Relaxed structures: CdTe

Biaxial strain was applied to CdTe in the (001) plane. Positive strain is tensile. The atoms and the rest of the lattice relaxed, so that the only stress is the imposed one.

CdTe (Fm-3m), unstable to distortion according to a learned potential, relaxed in PBE+D3(BJ) (Quantum ESPRESSO):
{"group": "Fm-3m", "cell": {"a": 6.027}, "sites": [["Cd", "4a", 0, 0, 0], ["Te", "4b", 0, 0, 0.5]]}

CdTe (Fm-3m), unstable to distortion according to a learned potential, relaxed in rSCAN (VASP):
{"group": "Fm-3m", "cell": {"a": 6.092}, "sites": [["Cd", "4a", 0, 0, 0], ["Te", "4b", 0, 0, 0.5]]}

CdTe (Fm-3m), -1.5% biaxial strain in the (001) plane, relaxed in r2SCAN (VASP):
{"group": "I4/mmm", "cell": {"a": 4.238, "c": 6.162}, "sites": [["Cd", "2a", 0, 0, 0], ["Te", "2b", 0, 0, 0.5]]}

CdTe (Fm-3m), -1.5% biaxial strain in the (001) plane, relaxed in PBEsol (GPAW):
{"group": "I4/mmm", "cell": {"a": 4.167, "c": 6.05}, "sites": [["Cd", "2a", 0, 0, 0], ["Te", "2b", 0, 0, 0.5]]}

CdTe (Fm-3m), -1.5% biaxial strain in the (001) plane, relaxed in PBE+D3(BJ) (Quantum ESPRESSO):
{"group": "I4/mmm", "cell": {"a": 4.198, "c": 6.083}, "sites": [["Cd", "2a", 0, 0, 0], ["Te", "2b", 0, 0, 0.5]]}

CdTe (Fm-3m), -1.5% biaxial strain in the (001) plane, relaxed in rSCAN (VASP):
{"group": "I4/mmm", "cell": {"a": 4.243, "c": 6.168}, "sites": [["Cd", "2a", 0, 0, 0], ["Te", "2b", 0, 0, 0.5]]}

CdTe (Fm-3m), -3% biaxial strain in the (001) plane, relaxed in r2SCAN (VASP):
{"group": "I4/mmm", "cell": {"a": 4.173, "c": 6.252}, "sites": [["Cd", "2a", 0, 0, 0], ["Te", "2b", 0, 0, 0.5]]}

CdTe (Fm-3m), -3% biaxial strain in the (001) plane, relaxed in PBEsol (GPAW):
{"group": "I4/mmm", "cell": {"a": 4.104, "c": 6.124}, "sites": [["Cd", "2a", 0, 0, 0], ["Te", "2b", 0, 0, 0.5]]}

CdTe (Fm-3m), -3% biaxial strain in the (001) plane, relaxed in PBE+D3(BJ) (Quantum ESPRESSO):
{"group": "I4/mmm", "cell": {"a": 4.134, "c": 6.144}, "sites": [["Cd", "2a", 0, 0, 0], ["Te", "2b", 0, 0, 0.5]]}

CdTe (Fm-3m), -3% biaxial strain in the (001) plane, relaxed in rSCAN (VASP):
{"group": "I4/mmm", "cell": {"a": 4.179, "c": 6.258}, "sites": [["Cd", "2a", 0, 0, 0], ["Te", "2b", 0, 0, 0.5]]}

CdTe (Fm-3m), -4.5% biaxial strain in the (001) plane, relaxed in r2SCAN (VASP):
{"group": "I4/mmm", "cell": {"a": 4.109, "c": 6.348}, "sites": [["Cd", "2a", 0, 0, 0], ["Te", "2b", 0, 0, 0.5]]}

CdTe (Fm-3m), -4.5% biaxial strain in the (001) plane, relaxed in PBEsol (GPAW):
{"group": "I4/mmm", "cell": {"a": 4.041, "c": 6.203}, "sites": [["Cd", "2a", 0, 0, 0], ["Te", "2b", 0, 0, 0.5]]}

CdTe (Fm-3m), -4.5% biaxial strain in the (001) plane, relaxed in PBE+D3(BJ) (Quantum ESPRESSO):
{"group": "I4/mmm", "cell": {"a": 4.07, "c": 6.209}, "sites": [["Cd", "2a", 0, 0, 0], ["Te", "2b", 0, 0, 0.5]]}

CdTe (Fm-3m), -4.5% biaxial strain in the (001) plane, relaxed in rSCAN (VASP):
{"group": "I4/mmm", "cell": {"a": 4.114, "c": 6.359}, "sites": [["Cd", "2a", 0, 0, 0], ["Te", "2b", 0, 0, 0.5]]}

CdTe (Fm-3m), -4.5% biaxial strain in the (001) plane, other dimensions held, relaxed in r2SCAN (VASP):
{"group": "I4/mmm", "cell": {"a": 4.109, "c": 6.084}, "sites": [["Cd", "2a", 0, 0, 0], ["Te", "2b", 0, 0, 0.5]]}

CdTe (Fm-3m), -4.5% biaxial strain in the (001) plane, other dimensions held, relaxed in PBEsol (GPAW):
{"group": "I4/mmm", "cell": {"a": 4.041, "c": 5.983}, "sites": [["Cd", "2a", 0, 0, 0], ["Te", "2b", 0, 0, 0.5]]}

CdTe (Fm-3m), -4.5% biaxial strain in the (001) plane, other dimensions held, relaxed in PBE+D3(BJ) (Quantum ESPRESSO):
{"group": "I4/mmm", "cell": {"a": 4.07, "c": 6.027}, "sites": [["Cd", "2a", 0, 0, 0], ["Te", "2b", 0, 0, 0.5]]}

CdTe (Fm-3m), -4.5% biaxial strain in the (001) plane, other dimensions held, relaxed in rSCAN (VASP):
{"group": "I4/mmm", "cell": {"a": 4.114, "c": 6.092}, "sites": [["Cd", "2a", 0, 0, 0], ["Te", "2b", 0, 0, 0.5]]}
